Crystal record: Zr2TaRu6Sn3 (Cmmm)

Zr2TaRu6Sn3 was modelled from TaRu2In (P4/mmm) by replacing 66.7% of the Ta by Zr in an ordered pattern, then replacing In by Sn.

Our DFT code relaxed the cell in r2SCAN, with our DFT code's soft PAW datasets, plane waves to 500 eV, Gaussian smearing of 0.1 eV. A copy was also relaxed with the hybrid HSE06 (our DFT code) and the machine-learned potential PET-OMAD-S.

Computing times, on virtual CPUs of a shared AMD EPYC server
Method | k-points | One run
r2SCAN (our DFT code) | 7×5×7 | 1.7 min on 1 CPU
mBEEF (VASP) | 7×5×7 | not given
r2SCAN+SOC (our DFT code) | 7×5×7 | 86 s on 4 CPUs
HSE06 (our DFT code) | 7×5×7 | 58 s on 12 CPUs
HSE12s (our DFT code) | 7×5×7 | 65 s on 12 CPUs
PET-OMAD-S | n/a | under 1 s on 1 CPU
One run is the wall time to compute the 12-atom cell from scratch, at fixed geometry with those k-points, plus any analysis of its bands, orbitals and charges, which differs between methods.

HSE06 tends to make a metal's bands too wide and its moments too large, so a GGA is often nearer to measurement. The density of states is a broadened average over interpolated bands, and can be 20% or more from the value at the Fermi level itself.

The crystal is orthorhombic (Cmmm). Its primitive cell in extended XYZ format, in Å:
12
Lattice="-3.2572 -3.2572 0 0 0 -6.2255 6.5486 -3.2914 0" pbc="T T T"
Ru 0.073 -0.073 -4.67
Ru 3.207 -3.207 -4.67
Ru 0.011 -3.269 -4.699
Ru 0.073 -0.073 -1.555
Ru 3.207 -3.207 -1.555
Ru 0.011 -3.269 -1.527
Sn 4.903 -4.903 -3.113
Sn 1.669 -4.926 -3.113
Sn 1.64 -1.64 -3.113
Zr 4.917 -4.917 0
Zr 1.654 -4.912 0
Ta 1.64 -1.64 0

At 0 K, r2SCAN finds no imaginary vibration at the zone centre, though PBEsol in our DFT code finds it unstable against strain.

Property | Method and value
Formation energy (eV/atom) | r2SCAN gives −0.414, HSE06 gives −0.568, PET-OMAD-S gives −0.400
Volume per atom (Å³) | r2SCAN gives 16.63, HSE06 gives 16.43, PET-OMAD-S gives 16.26
Density of states within 0.4 eV of E_F (states/eV per atom) | r2SCAN gives 0.49, HSE06 gives 0.35
Highest phonon at Γ (cm⁻¹) | r2SCAN gives 244, PET-OMAD-S gives 239

It has no band gap in r2SCAN, and the states at the Fermi level are mainly Ru d. It has none in HSE06 or HSE12s either.